Relaxed structures: TiPdPt2Si3Ge

A uniaxial stress strained TiPdPt2Si3Ge along [001]. Positive strain is tensile. Indices refer to the conventional cell of the ordered crystal (Pm). The atoms and the rest of the lattice relaxed, so that the only stress is the imposed one.

TiPdPt2Si3Ge (Pm), -0.75% uniaxial strain along [001], relaxed in PBEsol (VASP):
{"group": "Pm", "cell": {"a": 5.59, "b": 3.572, "c": 6.142, "beta": 90.52}, "sites": [["Ge", "1b", 0.8187, 0.5, 0.5881], ["Pd", "1a", 0.4945, 0, 0.6828], ["Pt", "1a", 0.0141, 0, 0.8144], ["Pt", "1b", 0.0054, 0.5, 0.1989], ["Si", "1a", 0.166, 0, 0.4234], ["Si", "1a", 0.6837, 0, 0.0674], ["Si", "1b", 0.3278, 0.5, 0.921], ["Ti", "1b", 0.4898, 0.5, 0.3041]]}

TiPdPt2Si3Ge (Pm), -1.5% uniaxial strain along [001], relaxed in PBEsol (VASP):
{"group": "Pm", "cell": {"a": 5.6, "b": 3.587, "c": 6.095, "beta": 90.51}, "sites": [["Ge", "1b", 0.8191, 0.5, 0.589], ["Pd", "1a", 0.4949, 0, 0.6824], ["Pt", "1a", 0.0146, 0, 0.8148], ["Pt", "1b", 0.0052, 0.5, 0.1985], ["Si", "1a", 0.1655, 0, 0.4226], ["Si", "1a", 0.6843, 0, 0.0688], ["Si", "1b", 0.3276, 0.5, 0.9191], ["Ti", "1b", 0.4889, 0.5, 0.3048]]}

TiPdPt2Si3Ge (Pm), -2.25% uniaxial strain along [001], relaxed in PBEsol (VASP):
{"group": "Pm", "cell": {"a": 5.61, "b": 3.602, "c": 6.049, "beta": 90.5}, "sites": [["Ge", "1b", 0.8195, 0.5, 0.59], ["Pd", "1a", 0.4954, 0, 0.6821], ["Pt", "1a", 0.015, 0, 0.8151], ["Pt", "1b", 0.005, 0.5, 0.1981], ["Si", "1a", 0.1651, 0, 0.4217], ["Si", "1a", 0.6849, 0, 0.0705], ["Si", "1b", 0.3272, 0.5, 0.917], ["Ti", "1b", 0.488, 0.5, 0.3055]]}

TiPdPt2Si3Ge (Pm), -2.25% uniaxial strain along [001], other dimensions held, relaxed in PBEsol (VASP):
{"group": "Pm", "cell": {"a": 5.58, "b": 3.557, "c": 6.049, "beta": 90.53}, "sites": [["Ge", "1b", 0.8202, 0.5, 0.5882], ["Pd", "1a", 0.4963, 0, 0.6815], ["Pt", "1a", 0.0153, 0, 0.8161], ["Pt", "1b", 0.0039, 0.5, 0.197], ["Si", "1a", 0.1649, 0, 0.4228], ["Si", "1a", 0.6817, 0, 0.0688], ["Si", "1b", 0.3298, 0.5, 0.9195], ["Ti", "1b", 0.4879, 0.5, 0.3063]]}
